Relaxed structures from a DFT study of interstitial Na in C (Fd-3m)

They can include metastable forms and reference structures, such as a clean host or a free molecule. Learned potentials proposed many of the starting structures, and made any amorphous part.

A periodic cell (C128Na, charge +1), relaxed in HSE06:
129
Lattice="7.1195 -7.1195 0 7.1195 0 7.1195 0 -7.1195 7.1195" pbc="T T T"
C 6.683 -5.787 1.348
C 4.895 -3.999 1.347
C 3.116 -2.226 1.334
C 1.336 -0.446 1.334
C 7.563 -8.454 2.225
C 5.785 -6.676 2.231
C 4.004 -4.895 2.231
C 2.225 -3.116 2.225
C 6.675 -7.564 3.115
C 4.896 -5.786 3.118
C 8.442 -5.786 3.107
C 3.118 -4.007 3.115
C 6.674 -4.007 3.116
C 1.336 -2.226 3.114
C 4.895 -2.239 3.107
C 3.07 -0.492 3.068
C 7.579 -10.22 4.001
C 9.329 -8.47 4.001
C 5.785 -8.448 4.003
C 4.005 -6.674 4.005
C 7.557 -6.676 4.003
C 2.232 -4.894 4.003
C 5.783 -4.897 4.005
C 4.004 -3.123 4.003
C 6.683 -9.332 4.893
C 4.896 -7.562 4.894
C 8.443 -7.572 4.893
C 3.119 -5.785 4.894
C 6.673 -5.785 4.894
C 10.113 -5.785 4.894
C 1.35 -3.999 4.893
C 4.896 -4.009 4.894
C 8.442 -3.999 4.895
C 3.109 -2.239 4.893
C 6.683 -2.239 4.895
C 4.896 -0.569 4.896
C 7.598 -12.007 5.792
C 5.792 -10.201 5.792
C 9.345 -10.236 5.784
C 7.562 -8.454 5.784
C 11.115 -8.489 5.793
C 4.004 -8.448 5.784
C 2.231 -6.676 5.785
C 5.783 -6.674 5.783
C 9.31 -6.684 5.792
C 4.005 -4.896 5.783
C 7.557 -4.895 5.785
C 5.785 -3.123 5.785
C 6.675 -11.125 6.673
C 4.895 -9.332 6.68
C 8.455 -9.345 6.673
C 3.118 -7.564 6.673
C 6.674 -7.564 6.672
C 10.235 -7.566 6.675
C 1.35 -5.786 6.681
C 4.896 -5.785 6.67
C 8.442 -5.785 6.681
C 3.117 -4.007 6.673
C 6.675 -4.007 6.673
C 10.19 -3.959 6.72
C 4.897 -2.239 6.681
C 8.456 -2.225 6.673
C 6.722 -0.492 6.72
C 12.015 -5.788 6.797
C 7.579 -13.798 7.579
C 5.792 -12.007 7.598
C 9.345 -12.015 7.562
C 4.001 -10.22 7.578
C 7.564 -10.234 7.565
C 11.123 -10.237 7.562
C 2.225 -8.454 7.563
C 5.784 -8.454 7.562
C 9.342 -8.457 7.565
C 12.906 -8.471 7.579
C 4.004 -6.676 7.557
C 7.562 -6.675 7.562
C 11.115 -6.684 7.598
C 5.785 -4.895 7.557
C 9.329 -4.893 7.579
C 7.563 -3.116 7.563
C 4.895 -7.572 8.441
C 3.109 -5.786 8.44
C 6.683 -5.784 8.44
C 4.897 -3.998 8.44
C 8.455 -11.127 8.453
C 6.674 -9.345 8.454
C 10.236 -9.345 8.454
C 8.455 -7.564 8.454
C 12.016 -7.573 8.467
C 10.229 -5.785 8.467
C 8.456 -4.005 8.454
C 6.676 -2.226 8.454
C 9.329 -13.798 9.328
C 7.562 -12.015 9.345
C 11.115 -12.006 9.31
C 5.784 -10.237 9.345
C 9.342 -10.234 9.342
C 12.907 -10.219 9.328
C 4.001 -8.47 9.329
C 7.564 -8.456 9.343
C 11.123 -8.454 9.345
C 5.792 -6.683 9.31
C 9.345 -6.675 9.345
C 7.579 -4.892 9.328
C 4.896 -5.783 10.11
C 10.235 -11.124 10.233
C 8.455 -9.345 10.235
C 12.016 -9.332 10.226
C 6.675 -7.565 10.234
C 10.237 -7.564 10.235
C 8.469 -5.784 10.227
C 6.723 -3.959 10.187
C 11.02 -13.895 11.022
C 13.006 -11.91 11.018
C 9.31 -12.006 11.115
C 7.562 -10.237 11.124
C 11.115 -10.201 11.115
C 5.792 -8.489 11.116
C 9.345 -8.454 11.123
C 7.598 -6.683 11.116
Na 12.016 -12.905 12.014
C 12.015 -11.002 12.011
C 10.229 -9.331 12.014
C 8.469 -7.572 12.014
C 6.799 -5.785 12.014
C 9.329 -10.22 12.906
C 7.579 -8.47 12.907
C 13.006 -13.9 13.009
C 11.02 -11.914 13.004

A periodic cell (C128Na, net moment 1 μB), relaxed in HSE06:
129
Lattice="7.1195 -7.1195 0 7.1195 0 7.1195 0 -7.1195 7.1195" pbc="T T T"
C 4.896 -4.019 1.325
C 3.12 -2.229 1.333
C 1.35 -0.449 1.345
C 6.709 -5.787 1.367
C 7.568 -8.459 2.231
C 5.792 -6.684 2.238
C 4.008 -4.899 2.219
C 2.228 -3.119 2.224
C 6.678 -7.568 3.122
C 4.899 -5.788 3.114
C 8.438 -5.78 3.101
C 3.121 -4.01 3.11
C 6.672 -4.007 3.109
C 1.339 -2.229 3.118
C 4.897 -2.24 3.103
C 3.091 -0.474 3.084
C 7.573 -10.229 4.004
C 5.783 -8.452 4.004
C 9.338 -8.464 4.004
C 4.005 -6.674 4.001
C 7.56 -6.675 4.004
C 2.232 -4.896 3.999
C 5.783 -4.897 4.001
C 4.005 -3.123 4
C 6.675 -9.341 4.894
C 4.895 -7.561 4.893
C 8.451 -7.565 4.894
C 3.12 -5.786 4.892
C 6.672 -5.784 4.893
C 10.097 -5.724 4.869
C 1.348 -4.004 4.893
C 4.897 -4.009 4.892
C 8.425 -3.984 4.887
C 3.114 -2.238 4.893
C 6.68 -2.236 4.894
C 4.911 -0.559 4.904
C 7.595 -12.014 5.79
C 5.77 -10.215 5.786
C 9.346 -10.237 5.781
C 7.562 -8.454 5.781
C 11.122 -8.486 5.79
C 3.999 -8.445 5.781
C 2.232 -6.676 5.784
C 5.783 -6.674 5.782
C 9.323 -6.662 5.785
C 4.005 -4.897 5.782
C 7.554 -4.891 5.781
C 5.784 -3.123 5.785
C 6.668 -11.139 6.668
C 4.89 -9.336 6.676
C 8.455 -9.345 6.669
C 3.118 -7.563 6.674
C 6.674 -7.564 6.671
C 10.249 -7.557 6.668
C 1.353 -5.79 6.683
C 4.896 -5.785 6.671
C 8.446 -5.779 6.676
C 3.118 -4.007 6.672
C 6.673 -4.007 6.674
C 10.155 -3.925 6.683
C 4.901 -2.242 6.683
C 8.445 -2.214 6.674
C 6.755 -0.524 6.73
C 12.194 -5.963 6.902
C 7.596 -13.808 7.591
C 5.819 -12.046 7.605
C 9.347 -12.015 7.563
C 3.996 -10.23 7.561
C 7.559 -10.238 7.554
C 11.124 -10.239 7.563
C 2.228 -8.455 7.566
C 5.781 -8.454 7.559
C 9.346 -8.45 7.554
C 12.916 -8.488 7.591
C 4.005 -6.675 7.56
C 7.562 -6.672 7.559
C 11.153 -6.709 7.604
C 5.784 -4.896 7.56
C 9.338 -4.887 7.561
C 7.564 -3.119 7.566
C 8.452 -11.125 8.448
C 6.672 -9.347 8.446
C 10.235 -9.342 8.448
C 4.896 -7.569 8.445
C 8.458 -7.561 8.446
C 3.114 -5.785 8.447
C 6.68 -5.785 8.445
C 10.249 -5.785 8.444
C 4.895 -4.003 8.447
C 12.016 -7.598 8.486
C 8.459 -4.009 8.452
C 6.68 -2.239 8.464
C 9.337 -13.795 9.338
C 7.57 -12.018 9.349
C 11.115 -12.006 9.324
C 5.78 -10.244 9.332
C 9.336 -10.228 9.33
C 12.904 -10.228 9.338
C 4.003 -8.466 9.332
C 7.563 -8.454 9.336
C 11.126 -8.461 9.348
C 5.788 -6.68 9.324
C 9.352 -6.671 9.331
C 7.576 -4.894 9.332
C 10.222 -11.111 10.219
C 8.45 -9.34 10.228
C 12.01 -9.327 10.221
C 6.677 -7.566 10.232
C 10.237 -7.561 10.228
C 4.895 -5.783 10.163
C 8.47 -5.787 10.222
C 6.704 -3.98 10.204
C 11.05 -13.856 11.042
C 12.965 -11.94 11.042
C 9.284 -11.995 11.089
C 7.551 -10.231 11.117
C 11.104 -10.176 11.089
C 5.792 -8.486 11.115
C 9.339 -8.443 11.117
C 7.595 -6.683 11.116
C 11.955 -10.99 11.988
C 10.215 -9.315 12.006
C 8.466 -7.57 12.014
C 6.788 -5.8 12.021
Na 11.994 -12.886 12.179
C 10.855 -11.75 12.804
C 9.293 -10.184 12.908
C 7.585 -8.477 12.912
C 13.044 -13.937 13.051

A periodic cell (C128Na, charge -1), relaxed in HSE06:
129
Lattice="7.1195 -7.1195 0 7.1195 0 7.1195 0 -7.1195 7.1195" pbc="T T T"
C 6.702 -5.782 1.346
C 4.916 -4.003 1.345
C 3.14 -2.227 1.349
C 1.364 -0.443 1.349
C 5.81 -6.676 2.234
C 4.017 -4.895 2.226
C 2.245 -3.119 2.237
C 7.588 -8.436 2.259
C 6.711 -7.586 3.108
C 4.915 -5.79 3.104
C 8.512 -5.798 3.095
C 3.131 -4.002 3.121
C 6.704 -4.005 3.107
C 1.364 -2.226 3.132
C 4.923 -2.218 3.126
C 3.151 -0.448 3.127
C 7.649 -6.76 3.935
C 5.817 -4.912 3.922
C 7.589 -10.234 4.024
C 5.809 -8.461 4.018
C 9.382 -8.471 4.018
C 4.029 -6.673 4.021
C 2.243 -4.894 4.018
C 4.006 -3.094 4
C 6.873 -5.931 4.766
C 6.702 -9.348 4.912
C 4.915 -7.591 4.905
C 8.512 -7.599 4.896
C 3.128 -5.785 4.91
C 10.275 -5.792 4.903
C 1.36 -4.003 4.913
C 8.517 -4.047 4.873
C 4.854 -3.94 4.859
C 3.139 -2.219 4.912
C 6.699 -2.21 4.934
C 4.92 -0.441 4.913
C 7.859 -5.142 5.555
C 7.588 -12.013 5.801
C 5.807 -10.236 5.801
C 9.366 -10.231 5.803
C 4.017 -8.468 5.799
C 7.599 -8.468 5.796
C 11.133 -8.433 5.81
C 5.816 -6.771 5.784
C 2.243 -6.676 5.801
C 9.405 -6.711 5.806
C 3.984 -4.893 5.801
Na 6.055 -4.852 5.838
C 5.777 -2.972 5.887
C 8.518 -5.824 6.647
C 6.699 -11.123 6.691
C 4.916 -9.35 6.69
C 8.481 -9.345 6.691
C 3.131 -7.573 6.693
C 6.705 -7.587 6.69
C 10.268 -7.571 6.687
C 1.36 -5.782 6.692
C 12.037 -5.781 6.69
C 3.128 -3.996 6.699
C 10.249 -4.009 6.686
C 4.879 -2.157 6.712
C 8.473 -2.224 6.701
C 6.697 -0.433 6.7
C 4.856 -5.836 6.753
C 6.518 -3.673 7.02
C 7.589 -13.79 7.58
C 5.806 -12.013 7.578
C 9.366 -12.011 7.583
C 4.022 -10.239 7.575
C 7.589 -10.234 7.58
C 11.131 -10.216 7.598
C 2.246 -8.457 7.576
C 5.809 -8.463 7.582
C 9.363 -8.448 7.583
C 12.919 -8.418 7.608
C 4.007 -6.695 7.6
C 7.58 -6.659 7.565
C 11.142 -6.669 7.58
C 9.349 -4.895 7.561
C 5.779 -4.808 7.721
C 7.585 -3.032 7.662
C 8.481 -11.123 8.469
C 6.698 -9.344 8.47
C 10.244 -9.335 8.48
C 4.924 -7.568 8.476
C 8.468 -7.556 8.466
C 12.034 -7.546 8.478
C 3.14 -5.783 8.476
C 6.699 -5.76 8.485
C 10.244 -5.778 8.459
C 4.879 -3.983 8.537
C 8.473 -3.994 8.47
C 6.713 -2.166 8.528
C 9.382 -13.797 9.343
C 7.599 -12.018 9.346
C 11.133 -12.004 9.381
C 5.809 -10.232 9.352
C 9.362 -10.232 9.366
C 12.92 -10.206 9.395
C 4.034 -8.456 9.357
C 7.584 -8.452 9.362
C 11.141 -8.445 9.368
C 5.811 -6.667 9.364
C 9.359 -6.669 9.357
C 7.589 -4.884 9.367
C 10.268 -11.126 10.244
C 8.468 -9.348 10.259
C 12.034 -9.336 10.267
C 6.697 -7.561 10.253
C 10.252 -7.56 10.254
C 4.92 -5.781 10.254
C 8.475 -5.779 10.251
C 6.697 -3.995 10.261
C 11.158 -13.794 11.14
C 9.405 -12.007 11.104
C 12.927 -12.01 11.144
C 11.142 -10.233 11.145
C 9.359 -8.456 11.145
C 5.811 -8.45 11.147
C 7.586 -6.671 11.143
C 7.58 -10.249 11.155
C 12.036 -11.124 12.033
C 10.244 -9.355 12.036
C 8.475 -7.563 12.036
C 6.698 -5.781 12.033
C 12.927 -13.789 12.924
C 11.148 -12.016 12.918
C 9.349 -10.252 12.92
C 7.589 -8.446 12.93

A periodic cell (C128Na, charge -2, net moment 1 μB), relaxed in HSE06:
129
Lattice="7.1195 -7.1195 0 7.1195 0 7.1195 0 -7.1195 7.1195" pbc="T T T"
C 6.674 -5.775 1.318
C 4.906 -4.014 1.311
C 3.124 -2.212 1.322
C 1.335 -0.426 1.324
C 3.96 -4.96 2.15
C 7.56 -8.454 2.206
C 5.765 -6.728 2.159
C 2.227 -3.111 2.206
C 4.754 -6.044 2.935
C 6.665 -7.608 3.054
C 8.42 -5.763 3.108
C 3.095 -3.972 3.09
C 1.335 -2.214 3.096
C 4.882 -2.183 3.094
C 3.106 -0.424 3.096
Na 5.152 -4.35 3.57
C 7.511 -6.723 3.947
C 3.885 -2.964 3.918
C 7.567 -10.231 3.985
C 5.762 -8.487 3.972
C 9.314 -8.419 3.992
C 3.968 -6.739 3.952
C 2.239 -4.882 3.986
C 6.399 -6.147 4.675
C 6.668 -9.353 4.868
C 4.824 -7.653 4.875
C 8.421 -7.551 4.855
C 3.153 -5.775 4.859
C 10.215 -5.763 4.871
C 1.347 -3.998 4.873
C 8.504 -3.898 4.886
C 3.092 -2.183 4.855
C 6.685 -2.186 4.892
C 4.888 -0.424 4.875
C 6.408 -4.879 5.06
C 5.274 -4.212 5.419
C 9.296 -6.64 5.74
C 7.571 -12.005 5.761
C 5.781 -10.237 5.764
C 9.358 -10.223 5.752
C 3.973 -8.489 5.766
C 7.554 -8.458 5.755
C 11.108 -8.429 5.757
C 5.69 -6.815 5.752
C 2.244 -6.655 5.759
C 4.061 -4.924 5.827
C 7.591 -4.615 5.826
C 5.847 -3.015 5.928
C 6.679 -11.122 6.649
C 8.456 -9.342 6.64
C 6.647 -7.587 6.642
C 10.209 -7.54 6.634
C 1.352 -5.771 6.649
C 12.008 -5.775 6.647
C 8.396 -5.725 6.611
C 3.147 -3.999 6.641
C 4.888 -9.354 6.659
C 3.12 -7.559 6.66
C 4.895 -5.847 6.702
C 10.234 -3.987 6.655
C 4.891 -2.177 6.678
C 8.477 -2.179 6.677
C 6.68 -0.421 6.657
C 6.766 -3.848 6.817
C 7.569 -13.772 7.546
C 5.786 -12.013 7.541
C 9.37 -11.998 7.524
C 7.571 -10.227 7.53
C 11.128 -10.219 7.542
C 5.782 -8.453 7.538
C 9.333 -8.441 7.529
C 12.898 -8.435 7.541
C 11.104 -6.671 7.519
C 7.531 -6.647 7.51
C 9.313 -4.876 7.521
C 4.009 -10.236 7.557
C 2.235 -8.426 7.555
C 4.006 -6.688 7.571
C 5.816 -4.88 7.586
C 7.616 -3.034 7.639
C 8.485 -11.124 8.4
C 6.677 -9.318 8.409
C 10.232 -9.339 8.424
C 4.896 -7.559 8.439
C 12.015 -7.582 8.393
C 8.436 -7.541 8.407
C 3.114 -5.776 8.439
C 6.678 -5.773 8.449
C 10.193 -5.78 8.39
C 4.898 -3.997 8.441
C 8.469 -3.978 8.455
C 6.684 -2.191 8.46
C 9.331 -13.769 9.339
C 7.59 -11.976 9.309
C 11.118 -12.003 9.327
C 5.843 -10.189 9.3
C 9.345 -10.217 9.312
C 12.904 -10.228 9.327
C 11.113 -8.459 9.307
C 4.014 -8.428 9.32
C 7.563 -8.425 9.309
C 5.783 -6.665 9.331
C 9.322 -6.671 9.304
C 7.572 -4.883 9.334
C 6.89 -10.966 10.095
C 10.224 -11.114 10.211
C 12.003 -9.356 10.203
C 8.476 -9.291 10.209
C 10.198 -7.585 10.206
C 6.675 -7.548 10.217
C 4.89 -5.774 10.217
C 8.461 -5.773 10.214
C 6.677 -3.998 10.217
C 11.111 -13.775 11.106
C 9.323 -11.986 11.117
C 12.901 -12.006 11.104
C 7.617 -10.159 11.076
C 11.113 -10.233 11.101
C 5.78 -8.434 11.115
C 9.34 -8.438 11.092
C 7.568 -6.659 11.104
C 12.008 -11.12 11.992
C 10.229 -9.336 11.995
C 8.467 -7.542 11.993
C 6.678 -5.773 11.993
C 12.901 -13.778 12.882
C 11.114 -12.003 12.882
C 9.371 -10.185 12.89
C 7.577 -8.419 12.889

A periodic cell (C128Na, charge -3), relaxed in HSE06:
129
Lattice="7.1195 -7.1195 0 7.1195 0 7.1195 0 -7.1195 7.1195" pbc="T T T"
C 6.674 -5.773 1.317
C 4.902 -4.016 1.31
C 3.124 -2.211 1.32
C 1.334 -0.424 1.325
C 3.954 -4.966 2.138
C 7.555 -8.447 2.208
C 5.758 -6.712 2.161
C 2.224 -3.11 2.201
C 4.705 -6.037 2.876
C 6.666 -7.593 3.062
C 8.419 -5.765 3.114
C 3.092 -3.958 3.086
C 1.333 -2.211 3.095
C 4.874 -2.19 3.092
C 3.105 -0.427 3.097
Na 5.15 -4.385 3.609
C 3.971 -6.721 3.94
C 3.869 -2.96 3.899
C 7.567 -10.229 3.985
C 5.763 -8.479 3.973
C 9.317 -8.423 3.997
C 7.521 -6.729 3.963
C 2.24 -4.877 3.983
C 6.449 -6.166 4.727
C 3.096 -2.191 4.848
C 6.667 -9.352 4.867
C 4.825 -7.644 4.873
C 8.431 -7.557 4.856
C 3.155 -5.77 4.856
C 10.216 -5.762 4.87
C 1.348 -3.997 4.871
C 8.504 -3.894 4.886
C 6.684 -2.185 4.888
C 4.887 -0.427 4.874
C 6.425 -4.909 5.098
C 5.299 -4.231 5.443
C 9.297 -6.64 5.738
C 7.571 -12.003 5.76
C 5.78 -10.236 5.763
C 9.36 -10.224 5.752
C 3.971 -8.486 5.76
C 7.555 -8.459 5.756
C 11.107 -8.433 5.756
C 5.689 -6.826 5.753
C 2.246 -6.652 5.756
C 4.073 -4.921 5.826
C 7.602 -4.606 5.834
C 5.851 -3.02 5.924
C 6.678 -11.122 6.649
C 8.457 -9.344 6.641
C 6.645 -7.594 6.649
C 10.211 -7.54 6.633
C 1.352 -5.77 6.647
C 12.007 -5.776 6.646
C 8.396 -5.72 6.608
C 3.152 -4.001 6.638
C 4.885 -9.352 6.656
C 3.12 -7.558 6.658
C 4.896 -5.854 6.705
C 10.232 -3.986 6.653
C 4.895 -2.182 6.673
C 8.478 -2.175 6.677
C 6.679 -0.421 6.655
C 6.771 -3.84 6.822
C 7.569 -13.77 7.546
C 5.785 -12.011 7.541
C 9.371 -11.998 7.522
C 7.571 -10.229 7.531
C 11.131 -10.22 7.54
C 5.782 -8.458 7.541
C 9.334 -8.441 7.529
C 12.898 -8.438 7.536
C 11.103 -6.671 7.517
C 7.528 -6.646 7.507
C 9.308 -4.876 7.516
C 4.007 -10.236 7.553
C 2.235 -8.422 7.554
C 4.006 -6.69 7.572
C 5.82 -4.881 7.589
C 7.618 -3.027 7.644
C 8.484 -11.127 8.402
C 6.671 -9.325 8.413
C 10.234 -9.338 8.424
C 4.895 -7.562 8.438
C 12.022 -7.58 8.392
C 8.434 -7.541 8.405
C 3.114 -5.777 8.439
C 10.184 -5.773 8.383
C 4.901 -3.998 8.441
C 6.678 -5.772 8.452
C 8.467 -3.975 8.452
C 6.686 -2.186 8.461
C 9.331 -13.769 9.341
C 7.585 -11.977 9.314
C 11.118 -12.002 9.327
C 5.837 -10.199 9.306
C 9.345 -10.218 9.311
C 12.904 -10.225 9.327
C 11.115 -8.455 9.307
C 4.016 -8.429 9.318
C 7.56 -8.428 9.307
C 5.782 -6.666 9.331
C 9.319 -6.668 9.301
C 7.572 -4.881 9.333
C 6.88 -10.969 10.094
C 10.223 -11.114 10.212
C 12.004 -9.351 10.203
C 8.473 -9.293 10.209
C 6.673 -7.55 10.216
C 10.198 -7.579 10.208
C 4.889 -5.773 10.216
C 8.46 -5.77 10.213
C 6.677 -3.995 10.217
C 11.111 -13.775 11.106
C 9.322 -11.985 11.118
C 12.902 -12.005 11.104
C 7.61 -10.163 11.074
C 11.114 -10.23 11.1
C 5.777 -8.438 11.111
C 9.337 -8.438 11.089
C 7.567 -6.659 11.102
C 12.008 -11.118 11.99
C 10.227 -9.333 11.994
C 8.467 -7.54 11.991
C 6.678 -5.773 11.993
C 12.9 -13.778 12.88
C 11.114 -12.002 12.882
C 9.371 -10.182 12.887
C 7.577 -8.417 12.886

A periodic cell (C128Na, charge +1), relaxed in DD-RSH-CAM:
129
Lattice="7.1195 -7.1195 0 7.1195 0 7.1195 0 -7.1195 7.1195" pbc="T T T"
C 6.683 -5.786 1.348
C 4.895 -3.999 1.347
C 3.117 -2.226 1.334
C 1.336 -0.445 1.334
C 7.563 -8.454 2.225
C 5.785 -6.676 2.231
C 4.004 -4.895 2.231
C 2.225 -3.117 2.225
C 6.675 -7.564 3.115
C 4.896 -5.786 3.118
C 8.442 -5.786 3.107
C 3.118 -4.007 3.115
C 6.674 -4.007 3.116
C 1.336 -2.226 3.114
C 4.895 -2.239 3.108
C 3.071 -0.491 3.069
C 7.579 -10.22 4.001
C 9.329 -8.47 4.001
C 5.785 -8.448 4.003
C 4.005 -6.674 4.005
C 7.557 -6.676 4.003
C 2.232 -4.895 4.003
C 5.783 -4.897 4.005
C 4.003 -3.123 4.003
C 6.683 -9.332 4.893
C 4.896 -7.562 4.894
C 8.443 -7.572 4.893
C 3.119 -5.785 4.894
C 6.673 -5.785 4.894
C 10.114 -5.785 4.894
C 1.35 -3.999 4.893
C 4.896 -4.009 4.894
C 8.442 -3.999 4.895
C 3.11 -2.239 4.893
C 6.683 -2.239 4.895
C 4.896 -0.568 4.897
C 7.597 -12.007 5.791
C 5.791 -10.201 5.791
C 9.345 -10.236 5.784
C 7.562 -8.454 5.783
C 11.115 -8.488 5.792
C 4.004 -8.448 5.784
C 2.232 -6.676 5.785
C 5.783 -6.674 5.783
C 9.31 -6.683 5.792
C 4.005 -4.896 5.783
C 7.557 -4.895 5.785
C 5.785 -3.123 5.785
C 6.675 -11.126 6.673
C 4.895 -9.332 6.68
C 8.455 -9.345 6.672
C 3.118 -7.564 6.673
C 6.674 -7.564 6.672
C 10.235 -7.566 6.674
C 1.35 -5.786 6.68
C 4.896 -5.785 6.67
C 8.442 -5.785 6.681
C 3.118 -4.007 6.672
C 6.675 -4.007 6.673
C 10.191 -3.96 6.719
C 4.897 -2.239 6.681
C 8.456 -2.225 6.673
C 6.721 -0.491 6.719
C 12.015 -5.788 6.797
C 7.579 -13.798 7.579
C 5.791 -12.008 7.598
C 9.345 -12.015 7.562
C 4.001 -10.221 7.578
C 7.564 -10.234 7.564
C 11.124 -10.237 7.562
C 2.225 -8.454 7.563
C 5.784 -8.454 7.562
C 9.342 -8.456 7.565
C 12.906 -8.471 7.579
C 4.004 -6.676 7.557
C 7.562 -6.675 7.562
C 11.115 -6.684 7.597
C 5.785 -4.895 7.557
C 9.329 -4.893 7.579
C 7.563 -3.116 7.563
C 4.895 -7.572 8.441
C 3.11 -5.786 8.44
C 6.683 -5.784 8.44
C 4.897 -3.998 8.44
C 8.455 -11.127 8.453
C 6.674 -9.345 8.454
C 10.237 -9.345 8.454
C 8.455 -7.564 8.454
C 12.016 -7.572 8.467
C 10.229 -5.785 8.467
C 8.456 -4.006 8.454
C 6.676 -2.226 8.453
C 9.329 -13.798 9.329
C 7.562 -12.015 9.345
C 11.115 -12.006 9.31
C 5.784 -10.237 9.345
C 9.342 -10.234 9.342
C 12.907 -10.22 9.328
C 4.001 -8.47 9.329
C 7.564 -8.456 9.343
C 11.123 -8.454 9.345
C 5.791 -6.683 9.31
C 9.345 -6.675 9.345
C 7.579 -4.892 9.328
C 4.896 -5.783 10.111
C 10.235 -11.125 10.233
C 8.455 -9.345 10.235
C 12.016 -9.332 10.226
C 6.675 -7.565 10.234
C 10.237 -7.564 10.235
C 8.469 -5.785 10.227
C 6.722 -3.96 10.188
C 11.021 -13.895 11.022
C 13.005 -11.911 11.019
C 9.31 -12.007 11.116
C 7.562 -10.237 11.124
C 11.115 -10.202 11.115
C 5.791 -8.489 11.116
C 9.345 -8.454 11.124
C 7.597 -6.683 11.116
Na 12.016 -12.905 12.014
C 12.015 -11.003 12.011
C 10.229 -9.331 12.014
C 8.469 -7.572 12.014
C 6.798 -5.785 12.014
C 9.329 -10.22 12.906
C 7.579 -8.47 12.907
C 13.005 -13.899 13.008
C 11.021 -11.915 13.004

A periodic cell (C128Na, net moment 1 μB), relaxed in DD-RSH-CAM:
129
Lattice="7.1195 -7.1195 0 7.1195 0 7.1195 0 -7.1195 7.1195" pbc="T T T"
C 4.896 -4.019 1.325
C 3.12 -2.229 1.332
C 1.35 -0.449 1.344
C 6.709 -5.787 1.367
C 7.568 -8.459 2.231
C 5.792 -6.683 2.238
C 4.008 -4.899 2.219
C 2.227 -3.119 2.224
C 6.678 -7.568 3.122
C 4.899 -5.788 3.114
C 8.438 -5.78 3.101
C 3.121 -4.01 3.11
C 6.672 -4.007 3.109
C 1.339 -2.228 3.118
C 4.897 -2.24 3.103
C 3.091 -0.474 3.085
C 7.572 -10.229 4.004
C 5.783 -8.451 4.004
C 9.337 -8.464 4.004
C 4.005 -6.674 4.001
C 7.56 -6.675 4.004
C 2.232 -4.896 4
C 5.782 -4.897 4.002
C 4.005 -3.123 4
C 6.675 -9.341 4.895
C 4.895 -7.561 4.893
C 8.451 -7.564 4.894
C 3.12 -5.786 4.892
C 6.672 -5.784 4.893
C 10.098 -5.723 4.87
C 1.348 -4.004 4.893
C 4.897 -4.009 4.892
C 8.425 -3.985 4.887
C 3.114 -2.238 4.893
C 6.68 -2.236 4.894
C 4.911 -0.558 4.904
C 7.594 -12.014 5.789
C 5.77 -10.216 5.786
C 9.346 -10.237 5.781
C 7.562 -8.454 5.781
C 11.122 -8.485 5.789
C 3.999 -8.445 5.781
C 2.232 -6.676 5.784
C 5.783 -6.674 5.782
C 9.323 -6.662 5.785
C 4.005 -4.897 5.782
C 7.554 -4.891 5.781
C 5.784 -3.123 5.785
C 6.667 -11.139 6.668
C 4.89 -9.336 6.676
C 8.456 -9.345 6.669
C 3.118 -7.563 6.674
C 6.674 -7.564 6.671
C 10.249 -7.556 6.668
C 1.353 -5.79 6.683
C 4.896 -5.785 6.671
C 8.446 -5.779 6.676
C 3.118 -4.007 6.672
C 6.673 -4.008 6.674
C 10.156 -3.926 6.681
C 4.9 -2.242 6.683
C 8.445 -2.213 6.673
C 6.753 -0.523 6.729
C 12.192 -5.961 6.9
C 7.596 -13.808 7.591
C 5.819 -12.047 7.605
C 9.347 -12.015 7.563
C 3.996 -10.23 7.56
C 7.559 -10.238 7.555
C 11.124 -10.239 7.563
C 2.227 -8.455 7.565
C 5.781 -8.454 7.559
C 9.346 -8.45 7.555
C 12.916 -8.488 7.59
C 4.005 -6.675 7.56
C 7.562 -6.672 7.559
C 11.154 -6.708 7.603
C 5.784 -4.896 7.56
C 9.338 -4.887 7.56
C 7.563 -3.119 7.566
C 8.453 -11.125 8.448
C 6.672 -9.347 8.446
C 10.236 -9.342 8.448
C 4.896 -7.569 8.445
C 8.458 -7.561 8.446
C 3.114 -5.785 8.447
C 6.68 -5.786 8.445
C 10.249 -5.785 8.444
C 4.895 -4.003 8.447
C 12.016 -7.598 8.486
C 8.459 -4.009 8.452
C 6.679 -2.239 8.464
C 9.337 -13.795 9.338
C 7.57 -12.018 9.349
C 11.115 -12.007 9.324
C 5.779 -10.244 9.332
C 9.337 -10.228 9.331
C 12.904 -10.228 9.337
C 4.003 -8.466 9.332
C 7.563 -8.454 9.336
C 11.127 -8.461 9.348
C 5.788 -6.679 9.324
C 9.352 -6.671 9.332
C 7.575 -4.894 9.332
C 10.222 -11.112 10.22
C 8.451 -9.34 10.228
C 12.009 -9.327 10.222
C 6.676 -7.566 10.233
C 10.237 -7.561 10.228
C 4.895 -5.784 10.163
C 8.471 -5.787 10.223
C 6.703 -3.98 10.205
C 11.05 -13.856 11.042
C 12.965 -11.94 11.042
C 9.285 -11.996 11.09
C 7.551 -10.231 11.117
C 11.105 -10.177 11.09
C 5.791 -8.486 11.116
C 9.34 -8.443 11.117
C 7.594 -6.683 11.116
C 11.955 -10.991 11.988
C 10.215 -9.315 12.006
C 8.467 -7.57 12.014
C 6.787 -5.8 12.021
Na 11.995 -12.887 12.176
C 10.856 -11.752 12.805
C 9.294 -10.185 12.909
C 7.585 -8.477 12.912
C 13.043 -13.936 13.051
